Relaxed structures: HfZrTi2Se8

Biaxial strain was applied to HfZrTi2Se8 in the (001) plane. Positive strain is tensile. Indices refer to the conventional cell of the ordered crystal (Pmm2). On the tetragonal axes of the simpler crystal in which Ti and Zr aren't told apart, (001) is of the type {001}. The atoms and the rest of the lattice relaxed, so that the only stress is the imposed one.

HfZrTi2Se8 (Pmm2), -2% biaxial strain in the (001) plane, relaxed in PBEsol:
{"group": "Pmm2", "cell": {"a": 5.067, "b": 5.069, "c": 10.626}, "sites": [["Hf", "1b", 0, 0.5, 0.7571], ["Se", "1a", 0, 0, 0.2413], ["Se", "1a", 0, 0, 0.7667], ["Se", "1b", 0, 0.5, 0.0048], ["Se", "1b", 0, 0.5, 0.5064], ["Se", "1c", 0.5, 0, 0.0086], ["Se", "1c", 0.5, 0, 0.4829], ["Se", "1d", 0.5, 0.5, 0.2427], ["Se", "1d", 0.5, 0.5, 0.7471], ["Ti", "1a", 0, 0, 0.0069], ["Ti", "1c", 0.5, 0, 0.2437], ["Zr", "1d", 0.5, 0.5, 0.4917]]}

HfZrTi2Se8 (Pmm2), -1% biaxial strain in the (001) plane, relaxed in PBEsol:
{"group": "Pmm2", "cell": {"a": 5.119, "b": 5.12, "c": 10.56}, "sites": [["Hf", "1b", 0, 0.5, 0.7566], ["Se", "1a", 0, 0, 0.2414], ["Se", "1a", 0, 0, 0.7656], ["Se", "1b", 0, 0.5, 0.0051], ["Se", "1b", 0, 0.5, 0.5046], ["Se", "1c", 0.5, 0, 0.0085], ["Se", "1c", 0.5, 0, 0.484], ["Se", "1d", 0.5, 0.5, 0.2426], ["Se", "1d", 0.5, 0.5, 0.7486], ["Ti", "1a", 0, 0, 0.0064], ["Ti", "1c", 0.5, 0, 0.2441], ["Zr", "1d", 0.5, 0.5, 0.4925]]}

HfZrTi2Se8 (Pmm2), +1% biaxial strain in the (001) plane, relaxed in PBEsol:
{"group": "Pmm2", "cell": {"a": 5.222, "b": 5.224, "c": 10.438}, "sites": [["Hf", "1b", 0, 0.5, 0.7565], ["Se", "1a", 0, 0, 0.2421], ["Se", "1a", 0, 0, 0.7642], ["Se", "1b", 0, 0.5, 0.0064], ["Se", "1b", 0, 0.5, 0.5025], ["Se", "1c", 0.5, 0, 0.0078], ["Se", "1c", 0.5, 0, 0.4854], ["Se", "1d", 0.5, 0.5, 0.2414], ["Se", "1d", 0.5, 0.5, 0.7503], ["Ti", "1a", 0, 0, 0.0062], ["Ti", "1c", 0.5, 0, 0.2442], ["Zr", "1d", 0.5, 0.5, 0.4928]]}

HfZrTi2Se8 (Pmm2), +2% biaxial strain in the (001) plane, relaxed in PBEsol:
{"group": "Pmm2", "cell": {"a": 5.274, "b": 5.276, "c": 10.375}, "sites": [["Hf", "1b", 0, 0.5, 0.7565], ["Se", "1a", 0, 0, 0.2428], ["Se", "1a", 0, 0, 0.7636], ["Se", "1b", 0, 0.5, 0.0073], ["Se", "1b", 0, 0.5, 0.5014], ["Se", "1c", 0.5, 0, 0.0072], ["Se", "1c", 0.5, 0, 0.4862], ["Se", "1d", 0.5, 0.5, 0.2405], ["Se", "1d", 0.5, 0.5, 0.7512], ["Ti", "1a", 0, 0, 0.0063], ["Ti", "1c", 0.5, 0, 0.2442], ["Zr", "1d", 0.5, 0.5, 0.4928]]}

HfZrTi2Se8 (Pmm2), +2% biaxial strain in the (001) plane, other dimensions held, relaxed in PBEsol:
{"group": "Pmm2", "cell": {"a": 5.274, "b": 5.276, "c": 10.499}, "sites": [["Hf", "1b", 0, 0.5, 0.7566], ["Se", "1a", 0, 0, 0.2404], ["Se", "1a", 0, 0, 0.7662], ["Se", "1b", 0, 0.5, 0.0048], ["Se", "1b", 0, 0.5, 0.5041], ["Se", "1c", 0.5, 0, 0.0096], ["Se", "1c", 0.5, 0, 0.4835], ["Se", "1d", 0.5, 0.5, 0.243], ["Se", "1d", 0.5, 0.5, 0.7485], ["Ti", "1a", 0, 0, 0.0064], ["Ti", "1c", 0.5, 0, 0.244], ["Zr", "1d", 0.5, 0.5, 0.4927]]}
